Relaxed structures: CuSnAsS4

One point defect at a time was put into CuSnAsS4: S vacancy (2-fold site); Sn vacancy; As-on-Sn antisite. The perfect cell has 28 atoms. Its lattice was held, and the atoms relaxed.

CuSnAsS4 (Imma), relaxed in r2SCAN (our DFT code):
{"group": "Imma", "cell": {"a": 7.319, "b": 7.502, "c": 10.314}, "sites": [["As", "4c", 0.25, 0.25, 0.25], ["Cu", "4e", 0, 0.25, 0.634], ["S", "8h", 0, 0.007, 0.248], ["S", "8i", 0.2453, 0.25, 0.9989], ["Sn", "4a", 0, 0, 0]]}

CuSnAsS4 (Imma), relaxed in PBEsol (our DFT code):
{"group": "Imma", "cell": {"a": 7.26, "b": 7.467, "c": 10.205}, "sites": [["As", "4c", 0.25, 0.25, 0.25], ["Cu", "4e", 0, 0.25, 0.634], ["S", "8h", 0, 0.0076, 0.2508], ["S", "8i", 0.2473, 0.25, 0.9983], ["Sn", "4a", 0, 0, 0]]}

CuSnAsS4 (Imma), relaxed in optPBE-vdW (VASP):
{"group": "Imma", "cell": {"a": 7.431, "b": 7.621, "c": 10.446}, "sites": [["As", "4c", 0.25, 0.25, 0.25], ["Cu", "4e", 0, 0.25, 0.6342], ["S", "8h", 0, 0.0081, 0.2487], ["S", "8i", 0.2452, 0.25, 0.9988], ["Sn", "4a", 0, 0, 0]]}

CuSnAsS4 (Imma), relaxed in r2SCAN+rVV10 (our DFT code):
{"group": "Imma", "cell": {"a": 7.286, "b": 7.48, "c": 10.261}, "sites": [["As", "4c", 0.25, 0.25, 0.25], ["Cu", "4e", 0, 0.25, 0.6341], ["S", "8h", 0, 0.007, 0.2488], ["S", "8i", 0.2458, 0.25, 0.9985], ["Sn", "4a", 0, 0, 0]]}

A neutral S vacancy (2-fold site) in CuSnAsS4 (Imma), 28-atom cell, relaxed in r2SCAN (our DFT code):
27
Lattice="-7.3187 0 0 0 -7.5017 0 0 0 10.3136" pbc="T T T"
Sn 0 -3.762 0.442
Cu -3.659 -5.786 1.306
As -5.449 -1.878 2.341
As -1.87 -1.878 2.341
S 0 -0.038 2.431
S -3.659 -3.723 2.463
S -3.659 -0.222 2.558
Cu 0 -6.071 4.076
S -5.393 -5.631 5.062
S -1.926 -5.631 5.062
Sn -3.659 -3.695 5.103
S -5.457 -1.872 5.183
S -1.862 -1.872 5.183
Sn -3.659 -0.046 5.285
Cu 0 -1.922 6.604
S 0 -7.399 7.689
S -3.659 -3.746 7.733
S -3.659 -7.34 7.761
As -5.499 -5.492 7.819
As -1.82 -5.492 7.819
S 0 -3.703 8.053
Cu -3.659 -1.782 8.879
Sn 0 -7.485 10.172
S -5.487 -5.657 10.26
S -1.832 -5.657 10.26
S -5.46 -1.775 10.273
S -1.859 -1.775 10.273

A neutral S vacancy (2-fold site) in CuSnAsS4 (Imma), 28-atom cell, relaxed in PBEsol (our DFT code):
27
Lattice="-7.2602 0 0 0 -7.4667 0 0 0 10.2053" pbc="T T T"
Sn 0 -3.722 0.45
Cu -3.63 -5.766 1.316
S -3.63 -3.727 2.43
As -5.439 -1.89 2.354
As -1.821 -1.89 2.354
S 0 -0.074 2.445
S -3.63 -0.218 2.532
Cu 0 -6.1 4.08
S -5.37 -5.604 5.047
S -1.89 -5.604 5.047
Sn -3.63 -3.667 5.037
S -5.444 -1.853 5.101
S -1.816 -1.853 5.101
Sn -3.63 -0.042 5.211
Cu 0 -1.905 6.511
S 0 -7.34 7.547
S -3.63 -3.713 7.65
S -3.63 -7.301 7.692
As -5.463 -5.464 7.707
As -1.798 -5.464 7.707
S 0 -3.68 7.927
Cu -3.63 -1.77 8.784
Sn 0 -7.441 10.051
S -5.421 -1.773 10.141
S -1.839 -1.773 10.141
S -5.44 -5.612 10.182
S -1.821 -5.612 10.182

A neutral S vacancy (2-fold site) in CuSnAsS4 (Imma), 28-atom cell, relaxed in optPBE-vdW (VASP):
27
Lattice="-7.4311 0 0 0 -7.6209 0 0 0 10.4459" pbc="T T T"
Sn 0 -3.853 0.493
Cu -3.716 -5.868 1.316
As -5.527 -1.894 2.383
As -1.904 -1.894 2.383
S -3.716 -3.777 2.494
S 0 -0.048 2.468
S -3.716 -0.212 2.597
Cu 0 -6.152 4.125
S -5.48 -5.714 5.139
S -1.951 -5.714 5.139
Sn -3.716 -3.744 5.167
S -5.546 -1.898 5.235
S -1.885 -1.898 5.235
Sn -3.716 -0.045 5.37
Cu 0 -1.965 6.677
S 0 -7.506 7.762
S -3.716 -3.806 7.83
S -3.716 -7.45 7.87
As -5.594 -5.572 7.907
As -1.837 -5.572 7.907
S 0 -3.769 8.155
Cu -3.716 -1.811 8.987
Sn 0 -0.001 10.285
S -5.578 -5.759 10.397
S -1.853 -5.759 10.397
S -5.552 -1.82 10.398
S -1.879 -1.82 10.398

A neutral S vacancy (2-fold site) in CuSnAsS4 (Imma), 28-atom cell, relaxed in r2SCAN+rVV10 (our DFT code):
27
Lattice="-7.2861 0 0 0 -7.4799 0 0 0 10.2611" pbc="T T T"
Sn 0 -3.761 0.467
Cu -3.643 -5.778 1.313
As -5.441 -1.885 2.346
As -1.845 -1.885 2.346
S -3.643 -3.719 2.45
S 0 -0.042 2.425
S -3.643 -0.225 2.549
Cu 0 -6.029 4.035
S -5.376 -5.602 5.038
S -1.91 -5.602 5.038
Sn -3.643 -3.678 5.076
S -5.441 -1.862 5.151
S -1.845 -1.862 5.151
Sn -3.643 -0.038 5.249
Cu 0 -1.921 6.567
S 0 -7.373 7.63
S -3.643 -7.319 7.722
S -3.643 -3.728 7.692
As -5.479 -5.47 7.77
As -1.807 -5.47 7.77
S 0 -3.69 8.008
Cu -3.643 -1.774 8.834
Sn 0 -7.473 10.112
S -5.463 -5.64 10.217
S -1.823 -5.64 10.217
S -5.44 -1.783 10.216
S -1.846 -1.783 10.216

A neutral Sn vacancy in CuSnAsS4 (Imma), 28-atom cell, relaxed in r2SCAN (our DFT code):
{"group": "P2/m", "cell": {"a": 7.502, "b": 7.319, "c": 10.314, "beta": 90.0}, "sites": [["As", "4o", 0.2649, 0.2466, 0.2345], ["Cu", "2m", 0.269, 0, 0.6363], ["Cu", "2n", 0.1553, 0.5, 0.9232], ["S", "2m", 0.002, 0, 0.247], ["S", "2m", 0.4932, 0, 0.2321], ["S", "2n", 0.0226, 0.5, 0.248], ["S", "2n", 0.4854, 0.5, 0.2446], ["S", "4o", 0.2513, 0.2571, 0.504], ["S", "4o", 0.253, 0.2407, 0.007], ["Sn", "1a", 0, 0, 0], ["Sn", "1f", 0, 0.5, 0.5], ["Sn", "1h", 0.5, 0.5, 0.5]]}

A neutral Sn vacancy in CuSnAsS4 (Imma), 28-atom cell, relaxed in PBEsol (our DFT code):
{"group": "P2/m", "cell": {"a": 7.467, "b": 7.26, "c": 10.205, "beta": 90.0}, "sites": [["As", "4o", 0.2661, 0.2458, 0.2365], ["Cu", "2m", 0.267, 0, 0.635], ["Cu", "2n", 0.1555, 0.5, 0.9253], ["S", "2m", 0.0058, 0, 0.2515], ["S", "2m", 0.4994, 0, 0.2291], ["S", "2n", 0.0249, 0.5, 0.2463], ["S", "2n", 0.489, 0.5, 0.2431], ["S", "4o", 0.2512, 0.2535, 0.5017], ["S", "4o", 0.2561, 0.239, 0.0041], ["Sn", "1a", 0, 0, 0], ["Sn", "1f", 0, 0.5, 0.5], ["Sn", "1h", 0.5, 0.5, 0.5]]}

A neutral Sn vacancy in CuSnAsS4 (Imma), 28-atom cell, relaxed in optPBE-vdW (VASP):
{"group": "P2/m", "cell": {"a": 7.621, "b": 7.431, "c": 10.446, "beta": 90.0}, "sites": [["As", "4o", 0.2667, 0.2467, 0.2343], ["Cu", "2m", 0.2697, 0, 0.6362], ["Cu", "2n", 0.1585, 0.5, 0.9234], ["S", "2m", 0.0052, 0, 0.2484], ["S", "2m", 0.4979, 0, 0.2278], ["S", "2n", 0.0235, 0.5, 0.2478], ["S", "2n", 0.4886, 0.5, 0.2441], ["S", "4o", 0.2514, 0.2562, 0.503], ["S", "4o", 0.2554, 0.2389, 0.0042], ["Sn", "1a", 0, 0, 0], ["Sn", "1f", 0, 0.5, 0.5], ["Sn", "1h", 0.5, 0.5, 0.5]]}

A neutral Sn vacancy in CuSnAsS4 (Imma), 28-atom cell, relaxed in r2SCAN+rVV10 (our DFT code):
{"group": "P2/m", "cell": {"a": 7.48, "b": 7.286, "c": 10.261, "beta": 90.0}, "sites": [["As", "4o", 0.2668, 0.2462, 0.2341], ["Cu", "2m", 0.2679, 0, 0.6356], ["Cu", "2n", 0.1576, 0.5, 0.9222], ["S", "2m", 0.0046, 0, 0.2486], ["S", "2m", 0.496, 0, 0.2308], ["S", "2n", 0.0232, 0.5, 0.2478], ["S", "2n", 0.4891, 0.5, 0.2435], ["S", "4o", 0.2513, 0.2561, 0.5031], ["S", "4o", 0.2548, 0.2396, 0.0052], ["Sn", "1a", 0, 0, 0], ["Sn", "1f", 0, 0.5, 0.5], ["Sn", "1h", 0.5, 0.5, 0.5]]}

A neutral As-on-Sn antisite in CuSnAsS4 (Imma), 28-atom cell, relaxed in r2SCAN (our DFT code):
{"group": "P2/m", "cell": {"a": 7.502, "b": 7.319, "c": 10.314, "beta": 90.0}, "sites": [["As", "1d", 0.5, 0, 0], ["As", "4o", 0.2558, 0.2485, 0.2446], ["Cu", "2m", 0.2489, 0, 0.6317], ["Cu", "2n", 0.2451, 0.5, 0.869], ["S", "2m", 0.0096, 0, 0.2479], ["S", "2m", 0.4946, 0, 0.2482], ["S", "2n", 0.0104, 0.5, 0.2497], ["S", "2n", 0.4954, 0.5, 0.249], ["S", "4o", 0.2503, 0.256, 0.5014], ["S", "4o", 0.2504, 0.2449, 0.0008], ["Sn", "1a", 0, 0, 0], ["Sn", "1f", 0, 0.5, 0.5], ["Sn", "1h", 0.5, 0.5, 0.5]]}

A neutral As-on-Sn antisite in CuSnAsS4 (Imma), 28-atom cell, relaxed in PBEsol (our DFT code):
{"group": "P2/m", "cell": {"a": 7.467, "b": 7.26, "c": 10.205, "beta": 90.0}, "sites": [["As", "1d", 0.5, 0, 0], ["As", "4o", 0.2555, 0.2485, 0.2455], ["Cu", "2m", 0.2487, 0, 0.632], ["Cu", "2n", 0.2455, 0.5, 0.8692], ["S", "2m", 0.0104, 0, 0.251], ["S", "2m", 0.4949, 0, 0.2492], ["S", "2n", 0.0108, 0.5, 0.2473], ["S", "2n", 0.4953, 0.5, 0.2471], ["S", "4o", 0.2502, 0.2533, 0.5013], ["S", "4o", 0.2524, 0.2457, 0.9993], ["Sn", "1a", 0, 0, 0], ["Sn", "1f", 0, 0.5, 0.5], ["Sn", "1h", 0.5, 0.5, 0.5]]}

A neutral As-on-Sn antisite in CuSnAsS4 (Imma), 28-atom cell, relaxed in optPBE-vdW (VASP):
{"group": "P2/m", "cell": {"a": 7.621, "b": 7.431, "c": 10.446, "beta": 90.0}, "sites": [["As", "1d", 0.5, 0, 0], ["As", "4o", 0.2557, 0.2483, 0.2451], ["Cu", "2m", 0.2489, 0, 0.6315], ["Cu", "2n", 0.245, 0.5, 0.8687], ["S", "2m", 0.0104, 0, 0.2487], ["S", "2m", 0.4937, 0, 0.2486], ["S", "2n", 0.011, 0.5, 0.2494], ["S", "2n", 0.4946, 0.5, 0.2486], ["S", "4o", 0.2502, 0.2558, 0.501], ["S", "4o", 0.2511, 0.2443, 0.0001], ["Sn", "1a", 0, 0, 0], ["Sn", "1f", 0, 0.5, 0.5], ["Sn", "1h", 0.5, 0.5, 0.5]]}

A neutral As-on-Sn antisite in CuSnAsS4 (Imma), 28-atom cell, relaxed in r2SCAN+rVV10 (our DFT code):
{"group": "P2/m", "cell": {"a": 7.48, "b": 7.286, "c": 10.261, "beta": 90.0}, "sites": [["As", "1d", 0.5, 0, 0], ["As", "4o", 0.2558, 0.2485, 0.2448], ["Cu", "2m", 0.2485, 0, 0.6319], ["Cu", "2n", 0.2452, 0.5, 0.8688], ["S", "2m", 0.0097, 0, 0.2488], ["S", "2m", 0.4949, 0, 0.2488], ["S", "2n", 0.0103, 0.5, 0.2491], ["S", "2n", 0.4956, 0.5, 0.2485], ["S", "4o", 0.2503, 0.2553, 0.5015], ["S", "4o", 0.2507, 0.2452, 0.0002], ["Sn", "1a", 0, 0, 0], ["Sn", "1f", 0, 0.5, 0.5], ["Sn", "1h", 0.5, 0.5, 0.5]]}
